Computed properties of CsIF6 (R-3m)

CsIF6 was derived from CsClF6 (R-3m) by replacing Cl by I.

How was it computed?
r2SCAN: meta-GGA DFT (our DFT code), gave the structure
HSE06: hybrid DFT (our DFT code), relaxed for itself

Computing times, on virtual CPUs of a shared AMD EPYC server
Method | k-points | One run
r2SCAN (our DFT code) | 6×6×6 | 37 s on 1 CPU
revTPSS (VASP) | 6×6×6 | not given
mBEEF (VASP) | 6×6×6 | not given
DD-RSH-CAM (our DFT code) | 3×3×3 | 49 s on 1 CPU
HSE06 (our DFT code) | 3×3×3 | 37 s on 1 CPU
One run is the wall time to compute the 8-atom cell from scratch, at fixed geometry with those k-points, plus any analysis of its bands, orbitals and charges, which differs between methods. One run of DD-RSH-CAM (our DFT code) leaves out the run for its permittivity. Semilocal runs correct the energies, forces and stresses of HSE06 (our DFT code) for a coarse k-mesh, and a single run's time leaves them out.

A machine-learned potential finds that this structure, once disturbed, distorts and gains at least 17 meV per atom. Spin-orbit coupling is left out of the properties listed below, though the crystal holds I. The formation energy's elemental references include the I2 molecule. The HSE06 k-mesh is coarse, which can put its gap about 0.05 eV off.

Where are the atoms?
The crystal is trigonal (R-3m). Its primitive cell in JSON:
{"lattice_angstrom": [[2.9326, 5.4414, 1.6931], [0.0, 5.4414, -3.3862], [-2.9326, 5.4414, 1.6931]], "species": ["F", "F", "F", "F", "F", "F", "I", "Cs"], "fractional": [[0.588, 0.1097, 0.588], [0.412, 0.8903, 0.412], [0.588, 0.588, 0.1097], [0.412, 0.412, 0.8903], [0.1097, 0.588, 0.588], [0.8903, 0.412, 0.412], [0.5, 0.5, 0.5], [0.0, 0.0, 0.0]]}

What is known of its stability?
At 0 K, r2SCAN finds it unstable, with imaginary vibration at the zone centre (down to 79i cm⁻¹), though local-orbital PBEsol+D3(BJ) in the program SIESTA finds no imaginary vibration at the zone centre.

What does the calculation predict?
Property | Method and value
Band gap (eV) | r2SCAN gives 4.30, HSE06 gives 5.27
Formation energy (eV/atom) | r2SCAN gives −2.043, HSE06 gives −1.909
Volume per atom (Å³) | r2SCAN gives 20.26, HSE06 gives 22.07
Bulk modulus (GPa) | HSE06 gives 7

In r2SCAN the gap is indirect; the valence edge is mainly F p; the conduction edge is mainly I p and F p. In VASP, PBEsol gives a volume per atom of 20.36 Å³ (while in our DFT code it gives 20.93 Å³). The hybrid DD-RSH-CAM in our DFT code disagrees on the band gap, giving 7.93 eV. LDA in the program Quantum ESPRESSO disagrees on the volume per atom, giving 17.88 Å³.